Relaxed structures: MgCd2Se3

One point defect at a time was put into MgCd2Se3: Se vacancy (next to 2 Cd and 2 Mg); Cd vacancy. The perfect cell has 30 atoms. Its lattice was held, and the atoms relaxed.

A neutral Se vacancy (next to 2 Cd and 2 Mg) in MgCd2Se3 (Imm2), 30-atom cell, relaxed in r2SCAN (VASP):
29
Lattice="-6.4485 -6.4371 -3.0296 -6.4485 6.4371 -3.0296 8.598 0 -6.0591" pbc="T T T"
Se -2.147 0 -10.707
Cd -2.114 -2.177 -9.177
Cd -2.114 2.177 -9.177
Se 4.339 -2.049 -7.622
Se 4.339 2.049 -7.622
Se -4.241 -2.11 -7.521
Se -0.018 -2.109 -7.501
Se -4.241 2.11 -7.521
Se -0.018 2.109 -7.501
Mg -8.612 0 -6.101
Mg -4.467 0 -6.136
Mg 0.254 0 -6.129
Mg 4.297 0 -6.058
Mg 8.583 0 -6.053
Cd -0.049 -4.321 -5.975
Cd -0.049 4.321 -5.975
Cd -4.275 -4.284 -5.936
Cd -4.275 4.284 -5.936
Se -6.547 -4.386 -4.569
Se -6.486 0 -4.607
Se 6.435 0 -4.578
Se -6.547 4.386 -4.569
Se 2.205 0 -4.527
Se -2.144 -4.144 -4.37
Se -2.144 4.144 -4.37
Cd -2.165 -1.465 -3.313
Cd -2.165 1.465 -3.313
Cd -6.461 -2.201 -3.055
Cd -6.461 2.201 -3.055

A neutral Se vacancy (next to 2 Cd and 2 Mg) in MgCd2Se3 (Imm2), 30-atom cell, relaxed in PBEsol (Quantum ESPRESSO):
29
Lattice="-6.4207 -6.4018 -3.0107 -6.4207 6.4018 -3.0107 8.5609 0 -6.0214" pbc="T T T"
Se -2.126 0 -10.629
Cd -2.097 -2.17 -9.118
Cd -2.097 2.17 -9.118
Se 4.325 -2.049 -7.603
Se 4.325 2.049 -7.603
Se -4.218 -2.105 -7.489
Se -0.019 -2.104 -7.455
Se -4.218 2.105 -7.489
Se -0.019 2.104 -7.455
Mg -8.561 0 -6.077
Mg -4.361 0 -6.048
Mg 0.15 0 -6.017
Mg 4.256 0 -6.03
Mg 8.546 0 -6.015
Cd -4.254 -4.252 -5.907
Cd -0.044 -4.298 -5.939
Cd -4.254 4.252 -5.907
Cd -0.044 4.298 -5.939
Se -6.522 -4.347 -4.557
Se -6.44 0 -4.575
Se -6.522 4.347 -4.557
Se 2.174 0 -4.48
Se 6.395 0 -4.539
Se -2.134 -4.092 -4.353
Se -2.134 4.092 -4.353
Cd -2.15 -1.469 -3.288
Cd -2.15 1.469 -3.288
Cd -6.445 -2.178 -3.036
Cd -6.445 2.178 -3.036

A neutral Cd vacancy in MgCd2Se3 (Imm2), 30-atom cell, spin-polarized, relaxed in r2SCAN (VASP):
29
Lattice="-6.4485 -6.4371 -3.0296 -6.4485 6.4371 -3.0296 8.598 0 -6.0591" pbc="T T T"
Se -2.103 0.024 -10.689
Cd -2.083 -2.11 -9.057
Cd -2.237 2.148 -9.069
Cd 2.097 -2.111 -9.032
Se -4.459 2.087 -7.65
Se 0.001 -2.18 -7.455
Se -4.288 -2.096 -7.541
Se 4.324 -2.086 -7.541
Se -0.032 2.076 -7.544
Se 4.287 2.126 -7.542
Mg -8.572 0.046 -6.109
Mg -4.326 0.04 -6.094
Cd -4.327 4.24 -6.139
Cd -4.197 -4.294 -6.024
Mg -0.013 -0.043 -6.042
Mg 4.277 0.036 -6.048
Cd -0.003 4.291 -6.045
Se 6.464 -0.08 -4.671
Se -1.979 -4.344 -4.615
Se -6.457 -0.002 -4.621
Se -2.181 0.011 -4.636
Se 2.139 0.014 -4.614
Se -6.409 -4.303 -4.51
Se -2.184 4.33 -4.527
Se -6.468 4.369 -4.52
Cd -2.15 -2.199 -3.115
Cd -6.469 2.152 -3.056
Mg -6.402 -6.401 -3.021
Cd -2.137 2.127 -3.026

A neutral Cd vacancy in MgCd2Se3 (Imm2), 30-atom cell, spin-polarized, relaxed in PBEsol (Quantum ESPRESSO) (doubtful):
29
Lattice="-6.4207 -6.4018 -3.0107 -6.4207 6.4018 -3.0107 8.5609 0 -6.0214" pbc="T T T"
Mg -4.308 0.02 -11.981
Se -2.11 0.017 -10.599
Cd -2.052 -2.112 -8.996
Cd 2.065 -2.118 -8.971
Cd -2.258 2.126 -8.98
Se -4.508 2.099 -7.637
Se 0.012 -6.269 -7.512
Se -4.278 -2.1 -7.528
Se 4.288 -2.112 -7.508
Se -0.039 2.083 -7.501
Se 4.276 2.111 -7.512
Se -0.003 -2.272 -7.384
Mg -8.546 0.059 -6.079
Mg -4.295 0.057 -6.074
Cd -4.287 4.193 -6.096
Cd 0.004 4.348 -6.101
Cd -4.176 -4.273 -6.003
Mg 0.003 -0.075 -6.029
Mg 4.343 0.012 -5.978
Se -1.949 -4.294 -4.632
Se -6.431 -0.012 -4.575
Se -2.16 -0.005 -4.592
Se 2.151 -0.004 -4.579
Se -6.375 -4.284 -4.496
Se -6.437 4.328 -4.506
Se -2.143 4.299 -4.523
Cd -2.147 -2.206 -3.087
Cd -6.448 2.138 -3.031
Cd -2.117 2.123 -3.017
